Relaxed structures: In2B2As3Sb

In In2B2As3Sb, every Sb atom was replaced by P or Bi. Each began in the structure of In2B2As3Sb, and the atoms and the lattice relaxed within its symmetry.

In2B2As3P (Fmm2), relaxed in r2SCAN (VASP):
{"group": "Fmm2", "cell": {"a": 7.385, "b": 7.46, "c": 11.429}, "sites": [["As", "4a", 0, 0, 0.849], ["As", "8b", 0.25, 0.25, 0.1537], ["B", "8d", 0.2396, 0, 0.2522], ["In", "8c", 0, 0.2416, 0.4974], ["P", "4a", 0, 0, 0.3446]]}

In2B2As3P (Fmm2), relaxed in PBEsol (VASP):
{"group": "Fmm2", "cell": {"a": 7.335, "b": 7.423, "c": 11.399}, "sites": [["As", "4a", 0, 0, 0.8481], ["As", "8b", 0.25, 0.25, 0.1546], ["B", "8d", 0.2396, 0, 0.2523], ["In", "8c", 0, 0.2412, 0.4971], ["P", "4a", 0, 0, 0.3438]]}

In2B2As3Bi (Fmm2), unstable to distortion according to a learned potential, relaxed in PBEsol (VASP):
{"group": "Fmm2", "cell": {"a": 6.758, "b": 7.956, "c": 13.055}, "sites": [["As", "4a", 0, 0, 0.1731], ["As", "8b", 0.25, 0.25, 0.3462], ["B", "8c", 0, 0.2235, 0.2597], ["Bi", "4a", 0, 0, 0.6566], ["In", "8d", 0.2217, 0, 0.9792]]}
